Crystal record: Eu3CrB7 (Cmcm)

The starting structure is that of Gd3MnB7 (Cmcm), with Gd replaced by Eu, and Mn replaced by Cr.

Method
VASP relaxed the atoms and the lattice in PBE+U, with PBE PAW potentials (B, Cr_pv, Eu), a 520 eV cutoff, Gaussian smearing of 0.1 eV, U = 6 eV on Eu f and 8×8×3 k-points along the computed cell's own vectors. The spins are collinear and spin–orbit coupling is left out, so no moment has an orbital part. An atom's moment is the part within a sphere round it, so the atoms' moments needn't add up to the cell's. In a test, such moments on V to Ni lay typically 0.2 to 0.4 μB from measured ordered moments. In a test, a search of spin orders like the one below ended with antiparallel spins for three in four known antiferromagnets, and with parallel ones for seven in eight ferromagnets.

Computing times, on virtual CPUs of a shared Intel Xeon server
Method | k-points | Work | Runs | Total CPU time
PBE+U (VASP) | 8×8×3 | 1 cell of 22 atoms, relaxed | 6 | 48 h
A total includes any relaxation, mostly from another method's geometry, and further runs for band edges, spin states, other properties or references, whose cells and meshes can differ.

A machine-learned potential finds that the relaxed structure, once disturbed, distorts and gains about 22 meV per atom or more. The PBE+U formation energy is against the pure elements, each relaxed by the same method, and has no fitted corrections. In a test on known compounds, such values lay typically 0.05 eV per atom from measured enthalpies, and over 0.18 in one case of ten. It doesn't show whether the crystal is stable against other compounds.

Structure
The crystal is orthorhombic, Cmcm (No. 63), with a = 3.473 Å, b = 16.710 Å, c = 9.649 Å. These and the sites are of the conventional cell, and the computed one has 22 atoms.

Element | Site | Position | Spin moment in PBE+U (μB)
B | 4c | 0, 0.5230, 1/4 | 0.04
B | 8f | 0, 0.2717, 0.0290 | −0.02
B | 8f | 0, 0.3703, 0.1538 | −0.01
B | 8f | 0, 0.4738, 0.0964 | 0.00
Cr | 4c | 0, 0.0535, 3/4 | −1.56
Eu | 8f | 0, 0.1046, 0.0665 | 6.63
Eu | 4c | 0, 0.2411, 3/4 | 6.66

Results
Net spin moment of the 22-atom cell: PBE+U gives 39.15 μB
Formation energy: PBE+U gives −0.069 eV/atom
Volume: PBE+U gives 12.73 Å³ per atom

In PBE+U the state given has antiparallel spins that don't cancel, and no gap or one of under 0.1 eV. Its spins started with sizes of 3 μB on Cr and 7 μB on Eu. The crystal was first relaxed from a start with the spin of Eu opposed to those of the 3d metals, and two other patterns of signs were then tried at that geometry. The first state is the one given. The nearest other had parallel spins, with a net moment of 44.50 μB for this cell, and lay 26 meV per atom of Cr or Eu above it. An order that wasn't tried may lie lower. The relaxation kept the symmetry of the atoms and their starting spins. Any distortions of under 0.02 Å were then averaged out.